Crystal record: BiSb3Si6S18 (P3)

This crystal was modelled from Bi2Si3O9 (P63/m) by replacing O by S, then replacing 75% of the Bi by Sb in an ordered pattern.

Method
The geometry is from HSE06 (VASP, 450 eV cutoff) under symmetry constraints. Values from r2SCAN (VASP) and the machine-learned potential PET-MAD-S 1.6 follow a separate relaxation.

Computing times, on virtual CPUs of a shared AMD EPYC server
Method | k-points | One run
HSE06 (VASP) | 2×2×2 | 10 min on 16 CPUs
r2SCAN (VASP) | 3×3×2 | 4 min on 4 CPUs
DSH (VASP) | 2×2×1 | 4 min on 8 CPUs
PET-MAD-S 1.6 | n/a | under 1 s on 1 CPU
One run is the wall time to compute the 28-atom cell from scratch, at fixed geometry with those k-points, plus any analysis of its bands, orbitals and charges, which differs between methods. One run of DSH (VASP) leaves out the run for its permittivity. Semilocal runs correct the energies, forces and stresses of HSE06 (VASP) for a coarse k-mesh, and a single run's time leaves them out.

Spin-orbit coupling is left out of the properties listed below, though the crystal holds Bi and Sb. The formation energy's elemental references include the S8 molecule. The HSE06 k-mesh is coarse, which can put its gap about 0.05 eV off.

Properties
Property | Method and value
Band gap (eV) | HSE06 gives 2.91, r2SCAN gives 2.32
Formation energy (eV/atom) | HSE06 gives −0.447, r2SCAN gives −0.501, PET-MAD-S 1.6 gives −0.524
Volume per atom (Å³) | HSE06 gives 27.32, r2SCAN gives 26.75, PET-MAD-S 1.6 gives 26.90
Bulk modulus (GPa) | PET-MAD-S 1.6 gives 19

In HSE06 the valence edge is mainly S p.

Stability
At 0 K, PET-MAD-S 1.6 finds no imaginary vibration at the zone centre.

Structure
data_BiSb3Si6S18
_symmetry_space_group_name_H-M 'P3'
_symmetry_Int_Tables_number 143
_cell_length_a 8.463
_cell_length_b 8.463
_cell_length_c 12.335
_cell_angle_alpha 90
_cell_angle_beta 90
_cell_angle_gamma 120
loop_
_atom_site_label
_atom_site_fract_x
_atom_site_fract_y
_atom_site_fract_z
S1 0.2159 0.2817 0.2533
S2 0.2795 0.0609 0.7595
S3 0.0538 0.6645 0.598
S4 0.408 0.0612 0.3973
S5 0.4057 0.0609 0.1075
S6 0.0567 0.6405 0.8874
Si1 0.274 0.0657 0.2526
Si2 0.2105 0.2711 0.7472
Sb1 0.3333 0.6667 0.9689
Sb2 0.6667 0.3333 0.0273
Sb3 0.6667 0.3333 0.4818
Bi1 0.3333 0.6667 0.5135